Relaxed structures: Lu2AlGaB8

One point defect at a time was put into Lu2AlGaB8: Ga-on-B antisite (site 2 of 5); Lu vacancy. The perfect cell has 24 atoms. Its lattice was held, and the atoms relaxed.

A neutral Ga-on-B antisite (site 2 of 5) in Lu2AlGaB8 (Amm2), 24-atom cell, relaxed in r2SCAN:
24
Lattice="3.6286 4.6222 3.5568 -3.6286 -4.6222 3.5568 3.6286 -4.6222 -3.5568" pbc="T T T"
B 2.768 -4.625 -1.778
Ga 1.367 -4.649 -0.054
Lu 0.001 -7.409 0.01
Lu 3.63 -2.787 -0.01
Al 2.297 -0.026 0.057
Ga 4.995 -0.026 0.054
B -1.623 -6.117 1.778
B 1.603 -6.133 1.778
B -0.017 -5.648 1.778
B 2.773 -4.632 1.778
Ga 0.009 -3.674 1.778
B 1.862 -3.104 1.778
B 2.065 -1.464 1.778
B 5.181 -1.482 1.778
B 3.619 -0.805 1.778
B 0.864 -0.006 1.778
B 3.614 0.885 1.778
B 2.022 1.475 1.778
B 5.219 1.49 1.778
Al 2.297 -0.026 3.5
Lu 3.619 2.841 3.482
Lu -0.009 -1.781 3.632
B 0.864 -0.018 5.335
B 1.781 1.497 5.335

A neutral Ga-on-B antisite (site 2 of 5) in Lu2AlGaB8 (Amm2), 24-atom cell, relaxed in PBEsol:
24
Lattice="3.6191 4.6048 3.5203 -3.6191 -4.6048 3.5203 3.6191 -4.6048 -3.5203" pbc="T T T"
B 2.763 -4.607 -1.76
Lu 0.001 -7.378 0.01
Ga 1.369 -4.633 -0.049
Lu 3.62 -2.773 -0.01
Ga 4.988 -0.028 0.049
Al 2.285 -0.027 0.051
B -1.624 -6.089 1.76
B 1.605 -6.106 1.76
B -0.018 -5.626 1.76
B 2.767 -4.62 1.76
Ga 0.009 -3.648 1.76
B 1.866 -3.097 1.76
B 2.05 -1.456 1.76
B 5.175 -1.476 1.76
B 3.609 -0.807 1.76
B 0.861 -0.005 1.76
B 3.604 0.885 1.76
B 2.011 1.467 1.76
B 5.212 1.483 1.76
Lu 3.61 2.832 3.443
Al 2.285 -0.027 3.469
Lu -0.009 -1.773 3.598
B 0.861 -0.023 5.28
B 1.768 1.486 5.28

A neutral Lu vacancy in Lu2AlGaB8 (Amm2), 24-atom cell, relaxed in r2SCAN:
23
Lattice="3.6286 4.6222 3.5568 -3.6286 -4.6222 3.5568 3.6286 -4.6222 -3.5568" pbc="T T T"
B 2.769 -4.621 -1.793
Lu 0.003 -7.383 0
Ga 1.494 -4.788 0
Lu 3.625 -2.765 0
B -1.625 -3.151 1.746
B 1.604 -3.132 1.748
B 2.005 -1.47 1.731
B 5.236 -1.487 1.736
B 3.613 -0.849 1.746
B -1.623 -6.092 1.826
B 1.608 -6.109 1.821
B -0.016 -5.471 1.811
B 2.769 -4.621 1.793
B -0.013 -3.753 1.765
B 0.866 0.002 1.759
B 3.616 0.87 1.792
B 2.004 1.472 1.811
B 5.232 1.49 1.808
Al -1.298 -4.539 3.557
Ga 1.324 -4.504 3.557
Al 2.232 -0.104 3.557
Lu 3.623 2.762 3.557
B 0.866 0.002 5.355

A neutral Lu vacancy in Lu2AlGaB8 (Amm2), 24-atom cell, relaxed in PBEsol:
23
Lattice="3.6191 4.6048 3.5203 -3.6191 -4.6048 3.5203 3.6191 -4.6048 -3.5203" pbc="T T T"
B 2.764 -4.603 -1.775
Lu 0.003 -7.356 0
Ga 1.48 -4.761 0
Lu 3.616 -2.753 0
B -0.012 -3.736 1.741
B -1.626 -3.142 1.726
B 1.608 -3.123 1.726
B 1.997 -1.464 1.71
B 5.227 -1.481 1.715
B 3.603 -0.851 1.728
B 0.864 0.003 1.74
B -1.622 -6.069 1.811
B 1.608 -6.086 1.806
B -0.016 -5.455 1.792
B 2.764 -4.603 1.775
B 3.607 0.869 1.78
B 1.993 1.463 1.795
B 5.227 1.481 1.794
Al -1.298 -4.521 3.52
Ga 1.323 -4.487 3.52
Al 2.223 -0.104 3.52
Lu 3.614 2.753 3.52
B 0.864 0.003 5.3
